Relaxed structures: YbAu2Si2

The outermost plane of Au on both faces of a (100) film of YbAu2Si2 was replaced by Ni, Ag or Pt. The film has 25 atoms in its cell. They relaxed, at the in-plane lattice that an earlier step gave it.

A (100) film of YbAu2Si2, about 11 Å thick, relaxed in PBEsol:
25
Lattice="10.0165 0 0 0 4.2515 0 0 0 21.5031" pbc="T T F"
Si 1.172 2.126 6.341
Si 8.845 2.126 6.341
Au 2.37 0 6.529
Au 7.647 0 6.529
Yb 5.008 2.126 6.708
Si 3.848 0 8.561
Si 6.169 0 8.561
Au 2.447 2.126 8.634
Au 7.57 2.126 8.634
Yb 0 0 8.678
Au 2.581 0 10.752
Au 7.436 0 10.752
Si 1.133 2.126 10.752
Yb 5.008 2.126 10.752
Si 8.884 2.126 10.752
Yb 0 0 12.825
Si 3.848 0 12.942
Si 6.169 0 12.942
Au 2.447 2.126 12.869
Au 7.57 2.126 12.869
Yb 5.008 2.126 14.795
Au 2.37 0 14.974
Au 7.647 0 14.974
Si 1.172 2.126 15.162
Si 8.845 2.126 15.162

A (100) film of YbAu2Si2, about 11 Å thick, with Ni for the outermost Au, relaxed in PBEsol:
25
Lattice="10.0165 0 0 0 4.2515 0 0 0 21.8337" pbc="T T F"
Si 1.223 2.126 6.624
Si 8.793 2.126 6.624
Yb 5.008 2.126 6.938
Ni 2.228 0 7.046
Ni 7.788 0 7.046
Si 3.824 0 8.712
Si 6.192 0 8.712
Au 2.485 2.126 8.749
Au 7.531 2.126 8.749
Yb 0 0 8.826
Au 2.573 0 10.917
Au 7.444 0 10.917
Si 1.138 2.126 10.917
Yb 5.008 2.126 10.917
Si 8.878 2.126 10.917
Yb 0 0 13.007
Si 3.824 0 13.122
Si 6.192 0 13.122
Au 2.485 2.126 13.084
Au 7.531 2.126 13.084
Ni 2.228 0 14.788
Ni 7.788 0 14.788
Yb 5.008 2.126 14.895
Si 1.223 2.126 15.21
Si 8.793 2.126 15.21

A (100) film of YbAu2Si2, about 11 Å thick, with Ag for the outermost Au, relaxed in PBEsol:
25
Lattice="10.0165 0 0 0 4.2515 0 0 0 21.8337" pbc="T T F"
Ag 2.426 0 6.649
Ag 7.59 0 6.649
Si 1.145 2.126 6.555
Si 8.871 2.126 6.555
Yb 5.008 2.126 6.925
Yb 0 0 8.809
Si 3.852 0 8.778
Si 6.165 0 8.778
Au 2.451 2.126 8.753
Au 7.565 2.126 8.753
Au 2.525 0 10.917
Au 7.491 0 10.917
Si 1.135 2.126 10.917
Yb 5.008 2.126 10.917
Si 8.881 2.126 10.917
Yb 0 0 13.024
Si 3.852 0 13.055
Si 6.165 0 13.055
Au 2.451 2.126 13.08
Au 7.565 2.126 13.08
Yb 5.008 2.126 14.909
Ag 2.426 0 15.185
Ag 7.59 0 15.185
Si 1.145 2.126 15.279
Si 8.871 2.126 15.279

A (100) film of YbAu2Si2, about 11 Å thick, with Pt for the outermost Au, relaxed in PBEsol:
25
Lattice="10.0165 0 0 0 4.2515 0 0 0 21.8337" pbc="T T F"
Si 1.242 2.126 6.478
Si 8.774 2.126 6.478
Pt 2.28 0 6.88
Pt 7.736 0 6.88
Yb 5.008 2.126 6.877
Si 3.837 0 8.72
Si 6.179 0 8.72
Yb 0 0 8.828
Au 2.453 2.126 8.774
Au 7.564 2.126 8.774
Au 2.602 0 10.917
Au 7.415 0 10.917
Si 1.14 2.126 10.917
Yb 5.008 2.126 10.917
Si 8.877 2.126 10.917
Yb 0 0 13.006
Si 3.837 0 13.113
Si 6.179 0 13.113
Au 2.453 2.126 13.06
Au 7.564 2.126 13.06
Pt 2.28 0 14.954
Pt 7.736 0 14.954
Yb 5.008 2.126 14.956
Si 1.242 2.126 15.356
Si 8.774 2.126 15.356
